Crystal record: Pb4FeRuTa2O12 (I4/mmm)

Pb4FeRuTa2O12 was modelled from Pb2FeTaO6 (P4/mmm; itself made from BaTiO3 by substitution) by replacing 50% of the Fe by Ru in an ordered pattern.

Method
The DFT code relaxed the cell in PBEsol, with the DFT code's soft PAW datasets, plane waves to 420 eV, Gaussian smearing of 0.1 eV. A copy was also relaxed with the machine-learned potential PET-OMat-S.

Computing times, on virtual CPUs of a shared Intel Xeon (Granite Rapids) server
Method | k-points | One run
PBEsol | 6×6×6 | 2.4 min on 4 CPUs
r2SCAN | 6×6×6 | 1.8 min on 6 CPUs
HSE06 | 4×4×4 | 3.7 min on 16 CPUs
PET-OMat-S | n/a | under 1 s on 1 CPU
One run is the wall time to compute the 20-atom cell from scratch, at fixed geometry with those k-points, plus any analysis of its bands, orbitals and charges, which differs between methods.

A machine-learned potential finds that this structure, once disturbed, distorts and gains at least 8 meV per atom. The density of states is a broadened average over interpolated bands, and can be 20% or more from the value at the Fermi level itself. PBEsol often misses the gap of magnetic compounds like this one. The spins were started parallel, and another order may lie lower.

Structure
The crystal is tetragonal (I4/mmm). Its primitive cell in fractional coordinates:
a, b, c = 5.631, 5.631, 8.962 Å; α, β, γ = 108.31°, 108.31°, 90°
O 0.1241 0.1241 0.2481
O 0.6211 0.6211 0.2421
O 0.75 0.75 0
O 0.25 0.25 0
O 0.25 0.75 0
O 0.75 0.25 0
O 0.3759 0.3759 0.7519
O 0.8789 0.8789 0.7579
O 0 0 0.5
O 0.5 0.5 0.5
O 0.5 0 0.5
O 0 0.5 0.5
Ru 0.25 0.25 0.5
Fe 0.75 0.75 0.5
Ta 0.9997 0.9997 0.9994
Ta 0.5003 0.5003 0.0006
Pb 0.1407 0.6407 0.2814
Pb 0.6407 0.1407 0.2814
Pb 0.3593 0.8593 0.7186
Pb 0.8593 0.3593 0.7186

Stability
At 0 K, PET-OMat-S finds it unstable, with imaginary vibration at the zone centre (down to 107i cm⁻¹).

Properties
Property | PBEsol | PET-OMat-S
Formation energy (eV/atom) | −1.755 | n/a
Spin moment per atom (μB) | 0.30 | n/a
Volume per atom (Å³) | 12.73 | 13.22
Density of states within 0.4 eV of E_F (states/eV per atom) | 0.18 | n/a

It has no band gap in PBEsol.